Relaxed structures: Sc2TaNbO8

Films of Sc2TaNbO8 with (001) faces were cut to different thicknesses. Each has the bulk's composition, and bare surfaces. Indices refer to the conventional cell of the ordered crystal (Immm). The in-plane lattice was held at the bulk's, and all atoms relaxed.

The (001) surface of Sc2TaNbO8 (Immm), 3.4 Å film, relaxed in r2SCAN (VASP):
12
Lattice="6.6701 0 0 0 6.2576 0 0 0 15.5595" pbc="T T F"
O 3.335 1.568 6.536
O 3.335 4.69 6.536
O 1.294 0 7.78
Ta 3.335 0 7.78
O 5.377 0 7.78
Sc 0 1.568 7.78
O 1.283 3.129 7.78
Nb 3.335 3.129 7.78
O 5.387 3.129 7.78
Sc 0 4.689 7.78
O 3.335 1.568 9.023
O 3.335 4.69 9.023

The (001) surface of Sc2TaNbO8 (Immm), 6.8 Å film, relaxed in r2SCAN (VASP):
24
Lattice="6.6701 0 0 0 6.2576 0 0 0 18.9808" pbc="T T F"
O 3.335 1.562 6.393
O 3.335 4.696 6.393
Nb 3.335 3.129 7.443
Ta 3.335 0 7.605
O 1.345 0 7.662
O 5.325 0 7.662
O 1.358 3.129 7.674
O 5.312 3.129 7.674
Sc 0 1.564 8.032
Sc 0 4.693 8.032
O 3.335 1.531 8.953
O 3.335 4.727 8.953
O 0 1.598 10.028
O 0 4.659 10.028
Sc 3.335 1.565 10.949
Sc 3.335 4.693 10.949
O 1.977 0 11.306
O 4.693 0 11.306
O 1.99 3.129 11.319
O 4.68 3.129 11.319
Ta 0 3.129 11.376
Nb 0 0 11.538
O 0 1.567 12.588
O 0 4.69 12.588

The (001) surface of Sc2TaNbO8 (Immm), 10.3 Å film, relaxed in r2SCAN (VASP):
36
Lattice="6.6701 0 0 0 6.2576 0 0 0 22.4022" pbc="T T F"
O 3.335 1.575 6.492
O 3.335 4.682 6.492
Nb 3.335 3.129 7.518
O 1.338 0 7.618
O 5.333 0 7.618
O 1.334 3.129 7.665
O 5.336 3.129 7.665
Ta 3.335 0 7.78
Sc 0 1.565 7.872
Sc 0 4.693 7.872
O 3.335 1.506 9.058
O 3.335 4.752 9.058
O 0 1.57 9.921
O 0 4.687 9.921
Nb 0 0 11.201
O 1.925 0 11.201
O 4.746 0 11.201
Sc 3.335 1.571 11.201
Ta 0 3.129 11.201
O 1.942 3.129 11.201
O 4.729 3.129 11.201
Sc 3.335 4.687 11.201
O 0 1.57 12.481
O 0 4.687 12.481
O 3.335 1.506 13.345
O 3.335 4.752 13.345
Sc 0 1.565 14.53
Sc 0 4.693 14.53
Ta 3.335 0 14.622
O 1.334 3.129 14.737
O 5.336 3.129 14.737
O 1.338 0 14.784
O 5.333 0 14.784
Nb 3.335 3.129 14.884
O 3.335 1.575 15.91
O 3.335 4.682 15.91
